Relaxed structures: Ba5SnGe2

In Ba5SnGe2, one Ge atom in 8 was replaced by Si or Cu. All runs used one cell of 32 atoms, in which the atoms and the lattice relaxed.

Si substituting for Ge in Ba5SnGe2 (Fmmm), 1 in 8, relaxed in r2SCAN:
{"group": "Amm2", "cell": {"a": 12.346, "b": 16.875, "c": 12.337}, "sites": [["Ba", "4c", 0.2491, 0, 0.4992], ["Ba", "4c", 0.2497, 0, 0.0006], ["Ba", "4d", 0, 0.1361, 0.5685], ["Ba", "4d", 0, 0.1367, 0.9307], ["Ba", "4e", 0.5, 0.1366, 0.4309], ["Ba", "4e", 0.5, 0.1366, 0.0695], ["Ba", "8f", 0.1805, 0.1371, 0.2504], ["Ba", "8f", 0.3194, 0.1366, 0.75], ["Ge", "2a", 0, 0, 0.1457], ["Ge", "2b", 0.5, 0, 0.6432], ["Ge", "2b", 0.5, 0, 0.857], ["Ge", "4c", 0.1068, 0, 0.7501], ["Ge", "4c", 0.3932, 0, 0.2501], ["Si", "2a", 0, 0, 0.3531], ["Sn", "8f", 0.2498, 0.25, 0.0001]]}

Si substituting for Ge in Ba5SnGe2 (Fmmm), 1 in 8, relaxed in PBEsol:
{"group": "Amm2", "cell": {"a": 12.091, "b": 16.62, "c": 12.088}, "sites": [["Ba", "4c", 0.2487, 0, 0.4992], ["Ba", "4c", 0.25, 0, 0.0005], ["Ba", "4d", 0, 0.1387, 0.5695], ["Ba", "4d", 0, 0.1389, 0.9297], ["Ba", "4e", 0.5, 0.139, 0.0706], ["Ba", "4e", 0.5, 0.1392, 0.4297], ["Ba", "8f", 0.179, 0.1395, 0.2504], ["Ba", "8f", 0.3208, 0.1393, 0.75], ["Ge", "2a", 0, 0, 0.1453], ["Ge", "2b", 0.5, 0, 0.6427], ["Ge", "2b", 0.5, 0, 0.8571], ["Ge", "4c", 0.1071, 0, 0.75], ["Ge", "4c", 0.3929, 0, 0.2502], ["Si", "2a", 0, 0, 0.3537], ["Sn", "8f", 0.2498, 0.2498, 0.0002]]}

Cu substituting for Ge in Ba5SnGe2 (Fmmm), 1 in 8, spin-polarized, relaxed in r2SCAN:
{"group": "Amm2", "cell": {"a": 12.348, "b": 16.711, "c": 12.45}, "sites": [["Ba", "4c", 0.2446, 0, 0], ["Ba", "4c", 0.2575, 0, 0.5062], ["Ba", "4d", 0, 0.134, 0.5731], ["Ba", "4d", 0, 0.1381, 0.9293], ["Ba", "4e", 0.5, 0.1383, 0.0708], ["Ba", "4e", 0.5, 0.1393, 0.4274], ["Ba", "8f", 0.1851, 0.1389, 0.2484], ["Ba", "8f", 0.3229, 0.1389, 0.753], ["Cu", "2a", 0, 0, 0.3321], ["Ge", "2a", 0, 0, 0.1392], ["Ge", "2b", 0.5, 0, 0.6442], ["Ge", "2b", 0.5, 0, 0.8581], ["Ge", "4c", 0.1076, 0, 0.7505], ["Ge", "4c", 0.3931, 0, 0.2496], ["Sn", "8f", 0.2457, 0.2481, 0.5018]]}

Cu substituting for Ge in Ba5SnGe2 (Fmmm), 1 in 8, spin-polarized, relaxed in PBEsol:
{"group": "Amm2", "cell": {"a": 12.111, "b": 16.422, "c": 12.208}, "sites": [["Ba", "4c", 0.2434, 0, 0.0027], ["Ba", "4c", 0.255, 0, 0.5022], ["Ba", "4d", 0, 0.1365, 0.5731], ["Ba", "4d", 0, 0.1404, 0.9281], ["Ba", "4e", 0.5, 0.139, 0.0699], ["Ba", "4e", 0.5, 0.139, 0.4293], ["Ba", "8f", 0.1815, 0.1409, 0.2486], ["Ba", "8f", 0.321, 0.139, 0.7529], ["Cu", "2a", 0, 0, 0.3372], ["Ge", "2a", 0, 0, 0.1394], ["Ge", "2b", 0.5, 0, 0.6434], ["Ge", "2b", 0.5, 0, 0.858], ["Ge", "4c", 0.1077, 0, 0.7502], ["Ge", "4c", 0.3925, 0, 0.2491], ["Sn", "8f", 0.249, 0.2484, 0.5017]]}
